Relaxed structures: KTiO3

In KTiO3, every K atom was replaced by Li, Na, Ba or Pb. Each began in the structure of KTiO3, and the atoms and the lattice relaxed within its symmetry.

KTiO3 (P4mm), relaxed in r2SCAN (VASP):
{"group": "P4mm", "cell": {"a": 3.661, "c": 5.555}, "sites": [["K", "1b", 0.5, 0.5, 0.9994], ["O", "1a", 0, 0, 0.1851], ["O", "2c", 0, 0.5, 0.6091], ["Ti", "1a", 0, 0, 0.4947]]}

KTiO3 (P4mm), relaxed in PBE (GPAW):
{"group": "P4mm", "cell": {"a": 3.684, "c": 5.705}, "sites": [["K", "1b", 0.5, 0.5, 0.9976], ["O", "1a", 0, 0, 0.1909], ["O", "2c", 0, 0.5, 0.6077], ["Ti", "1a", 0, 0, 0.4936]]}

KTiO3 (P4mm), relaxed in r2SCAN+rVV10 (VASP):
{"group": "P4mm", "cell": {"a": 3.658, "c": 5.45}, "sites": [["K", "1b", 0.5, 0.5, 0.002], ["O", "1a", 0, 0, 0.1796], ["O", "2c", 0, 0.5, 0.6103], ["Ti", "1a", 0, 0, 0.4952]]}

LiTiO3 (P4mm), relaxed in PBEsol (Quantum ESPRESSO):
{"group": "P4mm", "cell": {"a": 3.852, "c": 3.858}, "sites": [["Li", "1b", 0.5, 0.5, 0.8316], ["O", "1a", 0, 0, 0.1369], ["O", "2c", 0, 0.5, 0.6592], ["Ti", "1a", 0, 0, 0.6105]]}

LiTiO3 (P4mm), relaxed in PBE (GPAW):
{"group": "P4mm", "cell": {"a": 3.896, "c": 3.909}, "sites": [["Li", "1b", 0.5, 0.5, 0.8313], ["O", "1a", 0, 0, 0.1393], ["O", "2c", 0, 0.5, 0.659], ["Ti", "1a", 0, 0, 0.6088]]}

LiTiO3 (P4mm), relaxed in r2SCAN+rVV10 (VASP):
{"group": "P4mm", "cell": {"a": 3.858, "c": 3.855}, "sites": [["Li", "1b", 0.5, 0.5, 0.8301], ["O", "1a", 0, 0, 0.136], ["O", "2c", 0, 0.5, 0.6591], ["Ti", "1a", 0, 0, 0.6131]]}

NaTiO3 (P4mm), unstable to distortion according to a learned potential, relaxed in PBE (GPAW):
{"group": "P4mm", "cell": {"a": 3.621, "c": 5.203}, "sites": [["Na", "1b", 0.5, 0.5, 0.9751], ["O", "1a", 0, 0, 0.1649], ["O", "2c", 0, 0.5, 0.6297], ["Ti", "1a", 0, 0, 0.4981]]}

NaTiO3 (P4mm), unstable to distortion according to a learned potential, relaxed in r2SCAN+rVV10 (VASP):
{"group": "P4mm", "cell": {"a": 3.596, "c": 4.945}, "sites": [["Na", "1b", 0.5, 0.5, 0.9799], ["O", "1a", 0, 0, 0.1504], ["O", "2c", 0, 0.5, 0.6334], ["Ti", "1a", 0, 0, 0.5002]]}

PbTiO3 (P4mm), relaxed in r2SCAN+rVV10 (VASP):
{"group": "P4mm", "cell": {"a": 3.897, "c": 4.127}, "sites": [["O", "1a", 0, 0, 0.1099], ["O", "2c", 0, 0.5, 0.6179], ["Pb", "1b", 0.5, 0.5, 0.0083], ["Ti", "1a", 0, 0, 0.5434]]}
